Computed properties of Mg3InTe4 (Cmmm)

Mg3InTe4 was built from Ca3YTe4 (Cmmm) by replacing Ca by Mg, then replacing Y by In.

We optimised the atoms and lattice with plane-wave PBEsol in VASP, keeping the symmetry. For comparison we relaxed it with the machine-learned potential PET-OMat-S and r2SCAN (VASP).

Computing times, on virtual CPUs of a shared AMD EPYC server
Method | k-points | One run
PBEsol (VASP) | 6×6×9 | 57 s on 4 CPUs
r2SCAN (VASP) | 6×6×9 | 72 s on 8 CPUs
OFR2 (VASP) | 6×6×9 | 5.5 min on 1 CPU
HSE06 (VASP) | 6×6×8 | 23 min on 16 CPUs
PET-OMat-S | n/a | under 1 s on 1 CPU
One run is the wall time to compute the 8-atom cell from scratch, at fixed geometry with those k-points, plus any analysis of its bands, orbitals and charges, which differs between methods. HSE06 (VASP) takes its exact exchange from every second k-point along each axis.

The density of states is a broadened average over interpolated bands, and can be 20% or more from the value at the Fermi level itself.

The crystal is orthorhombic (Cmmm). Its primitive cell in fractional coordinates:
a, b, c = 7.343, 7.343, 4.214 Å; α, β, γ = 90°, 90°, 109.48°
Mg 0 0 0
Mg 0 0.5 0.5
Mg 0.5 0 0.5
In 0.5 0.5 0
Te 0.2406 0.2406 0.5
Te 0.7594 0.7594 0.5
Te 0.754 0.246 0
Te 0.246 0.754 0

Property | PBEsol | PET-OMat-S | r2SCAN
Formation energy (eV/atom) | −0.668 | −0.663 | −0.802
Volume per atom (Å³) | 26.78 | 27.90 | 27.42
Bulk modulus (GPa) | n/a | 44 | n/a
Density of states at E_F (states/eV per atom) | 0.18 | n/a | 0.18

It has no band gap in PBEsol, and the states at the Fermi level are mainly Te p and In s. It has none in HSE06 either.

At 0 K, PET-OMat-S finds no imaginary vibration in a supercell of 16 atoms.